Computed properties of RbLiTe (P-6m2)

RbLiTe was modelled from RbLiSe (P-6m2) by replacing Se by Te.

Method
GPAW relaxed the cell in PBEsol, with GPAW's PBE PAW data sets, plane waves to 450 eV, Gaussian smearing of 0.02 eV. That geometry also served for the hybrid HSE06 (VASP).

Computing times, on virtual CPUs of a shared AMD EPYC server
Method | k-points | One run
PBEsol (GPAW) | 8×8×6 | 27 s on 1 CPU
r2SCAN (VASP) | 8×8×6 | not given
LMBJ (VASP) | 8×8×6 | not given
revPBE0 (VASP) | 4×4×3 | not given
HSE06 (VASP) | 4×4×3 | not given
RPA@r2SCAN (VASP) | n/a | not given
One run is the wall time to compute the 3-atom cell from scratch, at fixed geometry with those k-points, plus any analysis of its bands, orbitals and charges, which differs between methods. Semilocal runs correct the energies, forces and stresses of HSE06 (VASP) for a coarse k-mesh, and a single run's time leaves them out. The RPA's time for a cell covers about twenty starts of its program, on the primitive cell and several k-meshes, which count as one run.

Spin-orbit coupling is left out of the properties listed below, though the crystal holds Te. For the thermal conductivity, force constants were fitted to randomly displaced supercells, with k-meshes of their own, for the phonons' Boltzmann equation with three-phonon, four-phonon and isotope scattering. The crystal is perfect, ordered and at its 0 K volume, and conduction and scattering by electrons are left out. With PBEsol, half of about 90 measured crystals came within a fifth and nine in ten within a factor of 1.7, not counting the softest and most anharmonic, for which no value is given. A random alloy can conduct several times less than an ordered one, and tens of times less if its masses differ widely. A learned potential lacks long-range dipole forces, and is typically 10 to 25% from DFT. The HSE06 k-mesh is coarse, which can put its gap about 0.05 eV off.

Structure
The crystal is hexagonal (P-6m2). Its primitive cell in POSCAR format:
RbLiTe
1.0
4.7235 0 0
-2.3617 4.0906 0
0 0 5.1821
Li Te Rb
1 1 1
Direct
0.3333 0.6667 0.5
0.6667 0.3333 0.5
0 0 0

Properties
Method | Band gap (eV) | Formation energy (eV/atom) | Volume per atom (Å³) | Mean lattice thermal conductivity at 300 K (W/(m K))
PBEsol | 1.97 | −0.990 | 33.38 | 1.67
HSE06 | 2.86 | n/a | n/a | n/a

In PBEsol the gap is indirect; the valence edge is mainly Te p; the conduction edge is mainly Te s and Rb s. revPBE0 typically makes a semiconductor's gap 0.6 eV too wide. The hybrid revPBE0 in the program VASP disagrees on the band gap, giving 3.66 eV. LMBJ in the program VASP disagrees on the band gap, giving 3.66 eV.

Stability
At 0 K, PBEsol finds no imaginary vibration at the zone centre. The RPA's numerical error is about 5 meV per atom in a crystal with a clear gap and 15 in one without, or at times three times that, so it doesn't resolve smaller differences. In RPA@r2SCAN (VASP), at the PBEsol geometry and so with some strain energy, this crystal's formation energy from the elements is −1.216 eV/atom.